Crystal record: Na2AgBiS4 (P4/n)

Na2AgBiS4 was modelled from Na2AgAsS4 (I-4) by replacing As by Bi, then rearranging the Na and Bi atoms into a pattern of space group P-4.

Structure relaxed by r2SCAN in the program VASP. Also run on that structure: the hybrid HSE06 (VASP). Relaxed separately: PBEsol (VASP).

Computing times, on virtual CPUs of a shared Intel Xeon server
Method | k-points | One run
r2SCAN (VASP) | 5×5×3 | not given
r2SCAN (GPAW) | 5×5×3 | 8.4 min on 8 CPUs
PBEsol (VASP) | 5×5×3 | not given
mBJ (VASP) | 5×5×3 | not given
PBE0 (VASP) | 3×3×2 | not given
HSE06 (VASP) | 3×3×2 | not given
One run is the wall time to compute the 16-atom cell from scratch, at fixed geometry with those k-points, plus any analysis of its bands, orbitals and charges, which differs between methods. Semilocal runs correct the energies, forces and stresses of PBE0 (VASP) for a coarse k-mesh, and a single run's time leaves them out.

An atom moved by 1.0 Å as the cell relaxed, so its bonds may not be those that it was built with. The cell's proportions changed by 47% as it relaxed. A machine-learned potential finds that this structure, once disturbed, distorts and gains at least 25 meV per atom. Spin-orbit coupling is left out of the properties listed below, though the crystal holds Bi. The formation energy's elemental references include the S8 molecule.

The crystal is tetragonal (P4/n). Its primitive cell in POSCAR format:
Na2AgBiS4
1.0
0 6.9862 0
6.9862 0 0
0 0 -7.5908
Na Bi S Ag
4 2 8 2
Direct
0 0 0.8974
0.5 0.5 0.6026
0 0.5 0.75
0.5 0 0.75
0.5 0 0.25
0 0.5 0.25
0.8013 0.2763 0.4897
0.3013 0.7763 0.0103
0.2237 0.3013 0.0103
0.7237 0.8013 0.4897
0.6987 0.2237 0.0103
0.1987 0.7237 0.4897
0.2763 0.1987 0.4897
0.7763 0.6987 0.0103
0 0 0.4864
0.5 0.5 0.0136

At 0 K, the machine-learned potential PET-OMAD-S finds it unstable, with imaginary vibration at the zone centre (down to 56i cm⁻¹). In r2SCAN another ordering, of space group P2, lies 86 meV/atom lower.

Property | Method and value
Band gap (eV) | r2SCAN gives 0.00, HSE06 gives 0.31, PBEsol gives 0.00
Formation energy (eV/atom) | r2SCAN gives −0.536, PBEsol gives −0.445
Volume per atom (Å³) | r2SCAN gives 23.16, PBEsol gives 22.39

It has no band gap in r2SCAN.